Crystal record: Nb2W3Mo2 (Cm)

Nb2W3Mo2 was modelled from Ti2W3Mo2 (Cm; itself made from W by substitution) by replacing Ti by Nb.

We optimised the atoms and lattice with plane-wave r2SCAN in VASP, keeping the symmetry. For comparison we relaxed it with PBEsol (Quantum ESPRESSO) and the machine-learned potential PET-OMAD-S.

Computing times, on virtual CPUs of a shared server
Method | k-points | One run
r2SCAN (VASP) | 9×9×7 | not given
PBEsol (Quantum ESPRESSO) | 9×9×7 | 2.8 min on 16 CPUs
r2SCAN+rVV10 (VASP) | 9×9×7 | not given
PET-OMAD-S | n/a | under 1 s on 1 CPU
One run is the wall time to compute the 7-atom cell from scratch, at fixed geometry with those k-points, plus any analysis of its bands, orbitals and charges, which differs between methods.

The density of states is a broadened average over interpolated bands, and can be 20% or more from the value at the Fermi level itself.

The crystal is monoclinic (Cm). Its primitive cell in POSCAR format:
Nb2W3Mo2
1.0
4.7969 -2.26 0.0018
4.7969 2.26 0.0018
-0.5309 0 5.2796
Nb Mo W
2 2 3
Direct
0.1435 0.1435 0.5729
0.5703 0.5703 0.2821
0.715 0.715 0.8574
0.2855 0.2855 0.1405
0.9987 0.9987 0.9997
0.4296 0.4296 0.7179
0.8573 0.8573 0.4296

At 0 K, PET-OMAD-S finds no imaginary vibration in a supercell of 56 atoms.

Formation energy (eV/atom): r2SCAN gives −0.074, PBEsol gives −0.076, PET-OMAD-S gives −0.051
Volume per atom (Å³): r2SCAN gives 16.35, PBEsol gives 15.98, PET-OMAD-S gives 16.04
Bulk modulus (GPa): PET-OMAD-S gives 243
Density of states at E_F (states/eV per atom): r2SCAN gives 0.44, PBEsol gives 0.46

It has no band gap in r2SCAN, and the states at the Fermi level are mainly W d, Mo d and Nb d.